Relaxed structures: GeN2

In GeN2, a fraction x of the N atoms was replaced by P. Every composition used one cell of 12 atoms with 8 of these sites, and the atoms and the lattice relaxed.

GeN2 (Pa-3), relaxed in r2SCAN (VASP):
{"group": "Pa-3", "cell": {"a": 4.683}, "sites": [["Ge", "4a", 0, 0, 0], ["N", "8c", 0.0898, 0.5898, 0.9102]]}

Ge2PN3 (P21), relaxed in PBEsol (VASP):
{"group": "P2_1", "cell": {"a": 4.606, "b": 5.77, "c": 5.401, "beta": 90.61}, "sites": [["Ge", "2a", 0.0283, 0.01, 0.7231], ["Ge", "2a", 0.4842, 0.5827, 0.6905], ["N", "2a", 0.1184, 0.0606, 0.3498], ["N", "2a", 0.3819, 0.5464, 0.3508], ["N", "2a", 0.4286, 0.8995, 0.7818], ["P", "2a", 0.0893, 0.4008, 0.8507]]}

Ge4P7N (R3), unstable to distortion according to a learned potential, relaxed in PBEsol (VASP):
{"group": "R3", "cell": {"a": 8.171, "c": 10.152}, "sites": [["Ge", "3a", 0, 0, 0.0053], ["Ge", "9b", 0.1834, 0.8154, 0.3272], ["N", "3a", 0, 0, 0.5863], ["P", "3a", 0, 0, 0.4177], ["P", "9b", 0.0229, 0.2588, 0.8685], ["P", "9b", 0.0931, 0.6928, 0.8012]]}

GeP2 (Pa-3), relaxed in r2SCAN (VASP):
{"group": "Pa-3", "cell": {"a": 5.963}, "sites": [["Ge", "4a", 0, 0, 0], ["P", "8c", 0.1024, 0.6024, 0.8976]]}
